Relaxed structures from a DFT study of interstitial Cu in C (Fd-3m)

They can include metastable forms and reference structures, such as a clean host or a free molecule. Learned potentials proposed many of the starting structures, and made any amorphous part.

A periodic cell (C128Cu, charge +1), relaxed in r2SCAN with forces of up to 0.24 eV/Å left:
129
Lattice="7.1195 -7.1195 0 7.1195 0 7.1195 0 -7.1195 7.1195" pbc="T T T"
C 1.554 -0.405 1.161
C 6.569 -5.623 1.273
C 4.865 -3.994 1.332
C 3.116 -2.245 1.336
Cu 7.363 -6.957 2.073
C 5.606 -6.596 2.18
C 3.973 -4.888 2.23
C 2.226 -3.141 2.234
C 7.486 -8.686 2.38
C 4.848 -5.773 3.131
C 8.476 -5.771 3.137
C 3.105 -4.014 3.121
C 6.658 -3.99 3.129
C 4.89 -2.235 3.121
C 3.129 -0.462 3.114
C 1.355 -2.294 3.153
C 6.649 -7.769 3.367
C 7.557 -10.277 4.036
C 9.344 -8.471 4.015
C 3.988 -6.687 4.015
C 2.217 -4.906 4.01
C 5.777 -4.909 4.01
C 4 -3.126 4.012
C 5.705 -8.527 4.092
C 7.558 -6.728 4.12
C 6.657 -9.393 4.94
C 4.865 -7.584 4.923
C 8.47 -7.59 4.94
C 3.115 -5.795 4.891
C 6.663 -5.799 4.923
C 10.228 -5.801 4.899
C 1.329 -4.019 4.903
C 4.895 -4.013 4.902
C 8.442 -4.018 4.9
C 3.117 -2.236 4.904
C 6.671 -2.237 4.896
C 4.889 -0.456 4.898
C 7.562 -12.011 5.772
C 5.768 -10.255 5.8
C 9.341 -10.244 5.793
C 3.993 -8.467 5.787
C 7.557 -8.479 5.809
C 11.124 -8.465 5.794
C 2.234 -6.68 5.763
C 5.771 -6.69 5.8
C 9.345 -6.691 5.801
C 4.003 -4.904 5.786
C 7.554 -4.905 5.799
C 5.782 -3.121 5.794
C 1.357 -5.756 6.624
C 6.681 -0.458 6.646
C 6.663 -11.119 6.663
C 4.884 -9.354 6.682
C 8.45 -9.356 6.685
C 3.135 -7.578 6.651
C 6.668 -7.579 6.687
C 10.228 -7.575 6.678
C 4.896 -5.793 6.679
C 8.447 -5.8 6.683
C 11.992 -5.793 6.661
C 3.121 -4.007 6.677
C 6.67 -4.015 6.685
C 10.222 -4.019 6.679
C 4.9 -2.229 6.689
C 8.45 -2.246 6.67
C 7.62 -13.781 7.4
C 5.731 -11.967 7.515
C 2.268 -8.5 7.522
C 9.348 -12.008 7.561
C 3.989 -10.24 7.57
C 7.554 -10.235 7.565
C 11.122 -10.239 7.574
C 5.776 -8.465 7.572
C 9.337 -8.464 7.572
C 12.91 -8.452 7.587
C 4.016 -6.681 7.558
C 7.555 -6.686 7.574
C 11.096 -6.683 7.555
C 5.78 -4.906 7.573
C 9.329 -4.907 7.569
C 7.557 -3.131 7.575
C 8.454 -11.112 8.45
C 3.153 -5.767 8.445
C 10.228 -9.352 8.462
C 6.667 -9.35 8.46
C 4.892 -7.576 8.458
C 8.448 -7.575 8.46
C 11.97 -7.565 8.45
C 6.668 -5.798 8.463
C 10.218 -5.792 8.456
C 4.888 -4.019 8.464
C 8.448 -4.019 8.462
C 6.65 -2.282 8.487
C 9.442 -13.787 9.311
C 11.127 -12.015 9.344
C 7.538 -11.941 9.342
C 5.768 -10.234 9.346
C 9.339 -10.24 9.348
C 4.005 -8.473 9.346
C 7.557 -8.463 9.349
C 5.778 -6.688 9.35
C 9.333 -6.684 9.349
C 12.873 -10.272 9.359
C 11.105 -8.468 9.354
C 7.557 -4.91 9.351
C 10.225 -11.138 10.239
C 8.448 -9.353 10.238
C 6.67 -7.576 10.239
C 10.222 -7.574 10.239
C 4.889 -5.797 10.236
C 8.448 -5.796 10.239
C 6.663 -4.032 10.247
C 11.983 -9.375 10.251
C 11.122 -13.808 11.128
C 9.34 -12.023 11.136
C 12.893 -12.035 11.13
C 11.1 -10.257 11.131
C 7.554 -10.239 11.131
C 5.777 -8.464 11.128
C 9.335 -8.466 11.125
C 7.558 -6.686 11.126
C 12.001 -11.143 12.017
C 10.219 -9.36 12.018
C 8.451 -7.578 12.009
C 6.67 -5.795 12.014
C 12.893 -13.803 12.897
C 11.106 -12.028 12.902
C 9.33 -10.255 12.905
C 7.559 -8.475 12.895

A periodic cell (C128Cu, net moment 1 μB), relaxed in r2SCAN with forces of up to 0.20 eV/Å left:
129
Lattice="7.1195 -7.1195 0 7.1195 0 7.1195 0 -7.1195 7.1195" pbc="T T T"
C 6.653 -5.742 1.276
C 4.883 -4.015 1.329
C 3.112 -2.236 1.321
C 1.379 -0.428 1.252
C 7.584 -8.37 2.04
C 5.746 -6.607 2.142
C 3.994 -4.907 2.221
C 2.243 -3.147 2.197
C 6.834 -7.228 2.781
C 4.883 -5.788 3.099
C 8.495 -5.729 3.087
C 3.119 -4.025 3.105
C 6.67 -4.004 3.099
C 1.444 -2.288 3.08
C 4.892 -2.233 3.105
C 3.133 -0.445 3.096
Cu 7.212 -8.476 3.835
C 7.592 -6.546 3.925
C 7.563 -10.355 4.023
C 9.413 -8.471 3.996
C 3.996 -6.69 3.997
C 2.227 -4.917 3.999
C 5.773 -4.895 3.988
C 4.007 -3.129 3.996
C 5.51 -8.644 4.196
C 4.834 -7.593 4.924
C 8.501 -7.553 4.907
C 3.117 -5.799 4.882
C 6.669 -5.779 4.867
C 10.227 -5.794 4.885
C 1.342 -4.043 4.902
C 4.892 -4.014 4.883
C 8.448 -4.011 4.882
C 3.135 -2.241 4.895
C 6.67 -2.233 4.884
C 4.891 -0.453 4.884
C 6.541 -9.481 5.062
C 7.556 -12.032 5.783
C 9.342 -10.245 5.779
C 3.959 -8.461 5.809
C 11.125 -8.465 5.78
C 2.22 -6.683 5.772
C 5.779 -6.695 5.764
C 9.345 -6.678 5.785
C 4.003 -4.905 5.774
C 7.554 -4.901 5.771
C 5.779 -3.122 5.774
C 5.723 -10.325 5.86
C 7.539 -8.487 5.867
C 6.655 -11.157 6.689
C 4.858 -9.368 6.699
C 8.456 -9.362 6.689
C 3.103 -7.576 6.67
C 6.661 -7.572 6.687
C 10.231 -7.575 6.669
C 1.333 -5.787 6.652
C 4.898 -5.795 6.661
C 8.443 -5.795 6.665
C 12.002 -5.798 6.665
C 3.117 -4.012 6.668
C 6.671 -4.013 6.662
C 10.216 -4.019 6.67
C 4.892 -2.23 6.665
C 8.448 -2.231 6.662
C 6.67 -0.446 6.655
C 7.564 -13.777 7.52
C 5.771 -12.012 7.544
C 2.235 -8.456 7.534
C 12.89 -8.455 7.544
C 7.555 -3.121 7.549
C 9.342 -12.018 7.551
C 3.983 -10.247 7.57
C 7.554 -10.249 7.563
C 11.124 -10.239 7.559
C 5.766 -8.469 7.568
C 9.342 -8.466 7.565
C 4.002 -6.682 7.551
C 7.555 -6.682 7.562
C 11.11 -6.688 7.555
C 5.781 -4.901 7.556
C 9.327 -4.91 7.555
C 8.453 -11.119 8.44
C 6.667 -9.354 8.45
C 4.89 -7.572 8.446
C 8.449 -7.575 8.45
C 12.001 -7.567 8.441
C 3.125 -5.784 8.438
C 6.67 -5.794 8.446
C 10.224 -5.796 8.447
C 8.445 -4.019 8.44
C 6.67 -2.212 8.419
C 10.233 -9.35 8.451
C 4.9 -4.005 8.451
C 9.358 -13.787 9.319
C 7.564 -11.991 9.314
C 11.123 -12.017 9.335
C 5.775 -10.242 9.336
C 9.34 -10.239 9.336
C 4.004 -8.463 9.331
C 7.556 -8.464 9.337
C 11.116 -8.465 9.345
C 5.778 -6.683 9.336
C 9.337 -6.688 9.338
C 7.557 -4.912 9.333
C 12.902 -10.226 9.352
C 10.223 -11.139 10.229
C 8.448 -9.352 10.225
C 6.669 -7.573 10.226
C 10.227 -7.577 10.229
C 4.89 -5.793 10.226
C 8.451 -5.799 10.226
C 6.667 -4.035 10.228
C 11.953 -9.387 10.259
C 11.122 -13.799 11.113
C 9.353 -12.004 11.107
C 12.888 -12.035 11.12
C 11.078 -10.277 11.116
C 7.556 -10.24 11.114
C 5.778 -8.462 11.115
C 9.332 -8.466 11.117
C 7.557 -6.685 11.116
C 11.98 -11.166 12.019
C 10.209 -9.361 12.014
C 8.448 -7.573 12.003
C 6.667 -5.798 12.006
C 12.894 -13.804 12.892
C 11.1 -12.039 12.899
C 9.325 -10.246 12.897
C 7.556 -8.461 12.891

A periodic cell (C128Cu, charge -3), relaxed in r2SCAN with forces of up to 0.26 eV/Å left:
129
Lattice="7.1195 -7.1195 0 7.1195 0 7.1195 0 -7.1195 7.1195" pbc="T T T"
C 6.663 -5.762 1.318
C 4.887 -3.994 1.29
C 3.112 -2.207 1.312
C 1.323 -0.422 1.326
C 3.953 -4.922 2.148
C 7.546 -8.442 2.21
C 5.745 -6.68 2.183
C 2.216 -3.107 2.199
C 4.739 -5.912 2.956
C 6.66 -7.584 3.069
C 8.408 -5.764 3.118
C 3.108 -3.973 3.062
C 1.333 -2.216 3.093
C 4.883 -2.191 3.057
C 3.104 -0.432 3.094
Cu 5.463 -4.478 3.717
C 3.958 -3.04 3.866
C 7.566 -10.23 3.984
C 5.761 -8.475 3.975
C 9.345 -8.457 3.989
C 3.971 -6.699 3.955
C 7.528 -6.745 3.976
C 2.247 -4.878 3.978
C 8.455 -7.582 4.85
C 6.521 -6.221 4.818
C 3.145 -2.24 4.829
C 6.669 -9.353 4.865
C 4.825 -7.636 4.878
C 3.143 -5.774 4.872
C 10.211 -5.764 4.867
C 1.352 -4.001 4.867
C 8.487 -3.893 4.883
C 6.672 -2.191 4.881
C 4.887 -0.431 4.867
C 6.432 -4.945 5.137
C 5.236 -4.25 5.409
C 9.375 -10.241 5.746
C 11.117 -8.445 5.75
C 9.296 -6.646 5.735
C 7.568 -12.003 5.757
C 5.777 -10.233 5.757
C 3.965 -8.481 5.756
C 7.563 -8.468 5.756
C 5.699 -6.849 5.779
C 2.23 -6.655 5.76
C 7.598 -4.604 5.85
C 4.048 -4.945 5.86
C 5.828 -3.033 5.917
C 6.674 -11.117 6.642
C 4.88 -9.347 6.647
C 8.468 -9.349 6.63
C 10.212 -7.545 6.626
C 12.002 -5.77 6.643
C 8.39 -5.72 6.607
C 10.22 -3.981 6.643
C 3.11 -7.558 6.659
C 6.645 -7.606 6.66
C 4.889 -5.865 6.721
C 1.341 -5.77 6.652
C 3.142 -4.016 6.656
C 4.893 -2.178 6.679
C 8.464 -2.174 6.675
C 6.67 -0.418 6.657
C 6.756 -3.84 6.823
C 7.555 -13.766 7.549
C 5.776 -12.001 7.534
C 9.36 -11.999 7.531
C 3.995 -10.228 7.535
C 7.573 -10.224 7.521
C 11.126 -10.22 7.548
C 5.783 -8.458 7.537
C 9.336 -8.44 7.524
C 12.892 -8.424 7.55
C 11.098 -6.663 7.518
C 7.526 -6.649 7.507
C 9.306 -4.873 7.516
C 2.222 -8.421 7.551
C 3.999 -6.695 7.58
C 5.812 -4.882 7.596
C 7.6 -3.025 7.641
C 8.483 -11.122 8.401
C 6.67 -9.309 8.386
C 10.232 -9.332 8.426
C 4.891 -7.564 8.438
C 12.011 -7.559 8.41
C 8.438 -7.536 8.403
C 3.105 -5.781 8.446
C 10.183 -5.761 8.375
C 4.895 -3.998 8.448
C 8.459 -3.971 8.449
C 6.676 -5.773 8.453
C 6.681 -2.181 8.466
C 9.319 -13.769 9.346
C 7.583 -11.967 9.297
C 11.111 -12.003 9.332
C 5.82 -10.177 9.266
C 9.343 -10.212 9.312
C 12.899 -10.222 9.331
C 4.008 -8.425 9.311
C 7.559 -8.423 9.296
C 11.112 -8.444 9.314
C 5.779 -6.667 9.329
C 9.325 -6.659 9.297
C 7.57 -4.881 9.332
C 6.861 -10.932 10.039
C 10.216 -11.112 10.214
C 8.473 -9.285 10.204
C 12.001 -9.347 10.207
C 10.207 -7.564 10.21
C 6.672 -7.549 10.211
C 4.886 -5.774 10.216
C 8.463 -5.768 10.211
C 6.675 -3.996 10.216
C 11.107 -13.778 11.103
C 9.311 -11.985 11.12
C 12.897 -12.004 11.102
C 7.602 -10.153 11.061
C 11.107 -10.227 11.101
C 5.775 -8.442 11.097
C 9.338 -8.427 11.087
C 7.564 -6.657 11.098
C 12.002 -11.117 11.988
C 10.22 -9.329 11.993
C 8.458 -7.541 11.991
C 6.674 -5.772 11.99
C 12.895 -13.777 12.877
C 11.106 -12 12.877
C 9.357 -10.18 12.878
C 7.563 -8.42 12.884

A periodic cell (C280Cu, charge +1), relaxed in r2SCAN:
281
Lattice="0 -7.1195 10.6792 -7.1195 -10.6792 0 10.6792 0 -7.1195" pbc="T T T"
C 4.03 -10.24 -6.65
C 9.352 -1.361 -6.65
C 3.127 -9.345 -5.767
C 4.896 -7.564 -5.785
C 6.675 -5.785 -5.786
C 8.455 -4.011 -5.782
C 8.456 -0.457 -5.767
C 2.227 -10.235 -4.887
C 4.01 -8.453 -4.889
C 5.784 -6.674 -4.898
C 7.564 -4.897 -4.896
C 5.784 -3.115 -4.897
C 9.346 -3.123 -4.89
C 7.564 -1.34 -4.888
C 3.117 -11.123 -4.004
C 1.333 -9.343 -4.001
C 4.896 -9.345 -4.004
C 3.112 -7.563 -4.005
C 6.673 -7.567 -4.011
C 4.89 -5.785 -4.012
C 6.673 -4.005 -4.01
C 4.896 -2.226 -4.005
C 8.455 -2.225 -4.006
C 6.673 -0.446 -4.001
C 2.225 -12.007 -3.121
C 0.444 -10.232 -3.114
C 4.005 -10.233 -3.115
C 2.222 -8.453 -3.115
C 5.782 -8.457 -3.121
C 0.444 -6.674 -3.112
C 3.997 -6.674 -3.122
C 7.562 -6.678 -3.126
C 2.225 -4.895 -3.115
C 5.778 -4.896 -3.125
C 4.007 -3.116 -3.116
C 7.564 -3.111 -3.123
C 5.784 -1.335 -3.114
C 3.117 -12.891 -2.239
C -2.224 -11.124 -2.224
C 1.333 -11.119 -2.228
C 4.895 -11.124 -2.228
C -0.446 -9.343 -2.224
C 3.111 -9.344 -2.227
C 1.332 -7.564 -2.225
C 4.879 -7.567 -2.24
C -0.445 -5.785 -2.223
C 3.109 -5.786 -2.229
C 6.661 -5.787 -2.246
C 1.338 -4.01 -2.224
C 4.894 -4.006 -2.229
C 8.456 -3.992 -2.244
C 3.121 -2.229 -2.225
C 6.675 -2.223 -2.227
C 2.231 -13.769 -1.361
C 7.558 -8.479 -1.36
C 5.759 -6.682 -1.362
C 7.553 -4.884 -1.374
C 0.444 -12.006 -1.341
C 4.007 -12.009 -1.339
C -1.335 -10.232 -1.335
C 2.222 -10.232 -1.337
C 5.782 -10.24 -1.338
C -3.112 -8.453 -1.334
C 0.443 -8.454 -1.335
C 3.997 -8.458 -1.34
C -1.334 -6.675 -1.334
C 2.221 -6.676 -1.336
C 0.446 -4.898 -1.333
C 3.998 -4.896 -1.342
C 2.232 -3.123 -1.336
C 5.784 -3.115 -1.337
C 4.008 -1.336 -1.335
C 8.452 -5.783 -0.586
C 3.171 -14.627 -0.501
C 1.336 -12.885 -0.458
C 6.617 -7.621 -0.502
C 4.876 -5.788 -0.459
C 4.909 -12.89 -0.448
C -3.999 -11.126 -0.443
C -0.447 -11.119 -0.447
C 3.112 -11.122 -0.449
C 4.879 -9.358 -0.449
C -2.223 -9.343 -0.445
C 1.332 -9.344 -0.446
C -3.999 -7.563 -0.443
C -0.445 -7.564 -0.445
C 3.108 -7.567 -0.448
C -2.223 -5.786 -0.444
C 1.334 -5.787 -0.445
C -0.442 -4.011 -0.442
C 3.114 -4.008 -0.447
C 6.673 -4.004 -0.447
C 1.349 -2.239 -0.442
C 4.894 -2.223 -0.445
C 7.441 -6.79 0.336
C 9.459 -4.771 0.337
C 0.435 -13.758 0.433
C 4.031 -13.768 0.438
C -1.34 -12.006 0.444
C 2.226 -12.005 0.442
C 5.792 -12.009 0.445
C -3.112 -10.233 0.445
C 0.443 -10.232 0.444
C 3.997 -10.24 0.443
C -1.334 -8.454 0.444
C 2.221 -8.456 0.443
C 5.758 -8.48 0.437
C -3.112 -6.675 0.445
C 0.445 -6.676 0.444
C 3.995 -6.679 0.441
C -1.333 -4.899 0.446
C 2.224 -4.898 0.444
C 5.749 -4.885 0.433
C 0.449 -3.123 0.448
C 4 -3.111 0.443
C 2.231 -1.337 0.447
C -4.885 -8.454 0.451
C 1.339 -14.549 1.332
C -4.005 -12.903 1.335
C -0.457 -12.886 1.335
C 3.127 -12.885 1.333
C -5.77 -11.127 1.348
C -2.227 -11.119 1.334
C 1.333 -11.119 1.334
C 4.894 -11.124 1.334
C 6.661 -9.363 1.333
C -3.999 -9.344 1.337
C -0.445 -9.343 1.333
C 3.108 -9.347 1.334
C 8.45 -7.703 1.337
C -2.223 -7.565 1.333
C 1.334 -7.565 1.333
C 4.875 -7.578 1.333
C -0.444 -5.787 1.334
C 3.111 -5.787 1.333
C 6.54 -5.789 1.333
Cu 8.463 -5.794 1.314
C 10.373 -5.779 1.337
C 1.337 -4.009 1.335
C 4.878 -3.994 1.335
C -0.441 -2.24 1.348
C 4.044 -15.561 2.237
C -1.357 -13.771 2.229
C 2.236 -13.756 2.236
C -6.671 -12.017 2.229
C -3.119 -12.009 2.224
C 0.442 -12.004 2.227
C 4.009 -12.007 2.225
C -4.888 -10.234 2.23
C -1.334 -10.233 2.223
C 2.222 -10.233 2.225
C 5.78 -10.241 2.225
C -3.113 -8.455 2.223
C 0.445 -8.455 2.223
C 3.995 -8.461 2.225
C 7.552 -8.493 2.237
C -1.334 -6.676 2.222
C 2.224 -6.676 2.223
C 5.748 -6.687 2.236
C 0.447 -4.898 2.222
C 3.997 -4.894 2.225
C 2.225 -3.115 2.223
C 0.342 -15.471 2.332
C 9.451 -6.78 2.346
C 3.117 -14.681 3.116
C -5.782 -12.905 3.114
C -2.236 -12.892 3.117
C 1.333 -12.885 3.127
C 4.897 -12.902 3.114
C -4.004 -11.125 3.114
C -0.446 -11.119 3.116
C 3.115 -11.119 3.116
C 6.674 -11.129 3.116
C 8.456 -9.364 3.128
C -2.224 -9.347 3.109
C 1.334 -9.343 3.114
C 4.892 -9.346 3.114
C -0.444 -7.566 3.11
C 3.11 -7.566 3.115
C 6.673 -7.567 3.117
C -2.224 -5.787 3.11
C 1.338 -5.786 3.11
C 4.878 -5.784 3.126
C -0.441 -4.007 3.112
C 3.114 -4.003 3.113
C 1.337 -16.466 3.247
C -0.495 -14.634 3.164
C -1.357 -15.568 4.028
C 2.236 -15.562 4.04
C -3.118 -13.792 4.006
C 0.439 -13.771 4.027
C 4.005 -13.792 4.005
C -4.894 -12.015 4.004
C -1.336 -12.009 4.006
C 2.225 -12.004 4.011
C 5.784 -12.015 4.005
C -3.114 -10.24 3.998
C 0.445 -10.231 4.006
C 4.004 -10.232 4.006
C 7.565 -10.244 4.011
C -1.334 -8.46 3.996
C 2.223 -8.455 4.005
C 5.783 -8.456 4.006
C 0.451 -6.676 3.996
C 3.998 -6.675 4.009
C 7.554 -6.686 4.041
C -1.332 -4.894 3.995
C 2.231 -4.895 3.998
C 0.449 -3.113 3.999
C -0.457 -16.462 4.913
C -2.236 -14.681 4.908
C 1.333 -14.671 4.912
C -4.003 -12.902 4.894
C -0.447 -12.891 4.908
C 3.113 -12.9 4.895
C -2.225 -11.126 4.893
C 1.335 -11.118 4.898
C 4.894 -11.124 4.893
C -4.007 -9.358 4.88
C -0.445 -9.344 4.894
C 3.115 -9.342 4.895
C 6.675 -9.347 4.896
C -2.226 -7.577 4.875
C 1.336 -7.564 4.894
C 4.893 -7.564 4.897
C -0.432 -5.783 4.876
C 3.115 -5.785 4.895
C 1.349 -4.002 4.881
C -1.324 -6.685 5.748
C -3.118 -15.573 5.791
C 0.441 -15.57 5.794
C -4.888 -13.79 5.782
C -1.337 -13.79 5.792
C 2.223 -13.787 5.791
C -3.113 -12.015 5.784
C 0.446 -12.008 5.792
C 4.003 -12.013 5.782
C -1.334 -10.24 5.78
C 2.226 -10.232 5.786
C 0.446 -8.454 5.785
C 4.007 -8.455 5.785
C 2.232 -6.675 5.781
C 5.779 -6.675 5.793
C 0.47 -4.888 5.76
C -2.227 -16.463 6.68
C -4.002 -14.68 6.676
C -0.447 -14.681 6.68
C -2.224 -12.902 6.678
C 1.334 -12.901 6.679
C -4.003 -11.126 6.672
C -0.444 -11.125 6.677
C 3.115 -11.123 6.674
C -2.226 -9.361 6.663
C 1.338 -9.344 6.676
C -0.445 -7.563 6.675
C 3.12 -7.565 6.675
C 1.353 -5.782 6.663
C -3.113 -17.354 7.567
C -4.885 -15.57 7.564
C -1.336 -15.573 7.568
C -3.111 -13.792 7.567
C -1.333 -12.015 7.567
C -3.116 -10.243 7.562
C 0.452 -10.241 7.566
C -1.325 -8.49 7.556
C 2.234 -8.46 7.565
C 0.481 -6.684 7.556
C -4 -16.463 8.457
C -5.764 -14.67 8.454
C -2.223 -14.683 8.457
C -3.999 -12.901 8.456
C -2.223 -11.128 8.456
C -0.432 -9.362 8.457
C 1.354 -7.576 8.457
C -4.884 -17.356 9.348
C -4.885 -13.787 9.345
C -3.112 -12.015 9.346
C -1.331 -10.244 9.349
C 0.47 -8.478 9.351
C -5.765 -16.464 10.248
C -0.391 -7.617 10.289
